Tetragonal ScPt6Ag from first principles

This crystal was modelled from ScPt6Zn (P4/mmm) by replacing Zn by Ag.

r2SCAN: meta-GGA DFT (our DFT code), gave the structure
HSE06: hybrid DFT (our DFT code), relaxed for itself
PBEsol: plane-wave DFT (our DFT code), relaxed for itself
SevenNet-l3i5: machine-learned potential, relaxed for itself

Computing times, on virtual CPUs of a shared AMD EPYC server
Method | k-points | One run
r2SCAN (our DFT code) | 10×10×5 | 75 s on 1 CPU
PBEsol (our DFT code) | 10×10×5 | 43 s on 1 CPU
SCAN+rVV10 (VASP) | 10×10×5 | not given
r2SCAN+SOC (our DFT code) | 10×10×5 | 61 s on 2 CPUs
HSE06 (our DFT code) | 8×8×4 | 55 s on 6 CPUs
SevenNet-l3i5 | n/a | under 1 s on 1 CPU
One run is the wall time to compute the 8-atom cell from scratch, at fixed geometry with those k-points, plus any analysis of its bands, orbitals and charges, which differs between methods.

HSE06 tends to make a metal's bands too wide and its moments too large, so a GGA is often nearer to measurement. The density of states is a broadened average over interpolated bands, and can be 20% or more from the value at the Fermi level itself.

data_ScPt6Ag
_symmetry_space_group_name_H-M 'P4/mmm'
_symmetry_Int_Tables_number 123
_cell_length_a 3.965
_cell_length_b 3.965
_cell_length_c 7.995
_cell_angle_alpha 90
_cell_angle_beta 90
_cell_angle_gamma 90
loop_
_atom_site_label
_atom_site_fract_x
_atom_site_fract_y
_atom_site_fract_z
Sc1 0 0 0
Ag1 0 0 0.5
Pt1 0.5 0.5 0
Pt2 0.5 0.5 0.5
Pt3 0 0.5 0.2473

Formation energy (eV/atom): r2SCAN gives −0.566, HSE06 gives −0.609, PBEsol gives −0.518, SevenNet-l3i5 gives −0.542
Volume per atom (Å³): r2SCAN gives 15.71, HSE06 gives 15.61, PBEsol gives 15.38, SevenNet-l3i5 gives 16.17
Bulk modulus (GPa): r2SCAN gives 218, HSE06 gives 216, PBEsol gives 232, SevenNet-l3i5 gives 200
Density of states at E_F (states/eV per atom): r2SCAN gives 0.91, HSE06 gives 0.75, PBEsol gives 0.92
Shear modulus (GPa): r2SCAN gives 79, HSE06 gives 72, PBEsol gives 89, SevenNet-l3i5 gives 61
Debye temperature from elasticity (K): r2SCAN gives 284, HSE06 gives 271, PBEsol gives 299, SevenNet-l3i5 gives 251
Highest phonon at Γ (cm⁻¹): HSE06 gives 248, PBEsol gives 253, SevenNet-l3i5 gives 216

It has no band gap in r2SCAN, and the states at the Fermi level are mainly Pt d. It has none in HSE06 either.

At 0 K, PBEsol finds no imaginary vibration at the zone centre.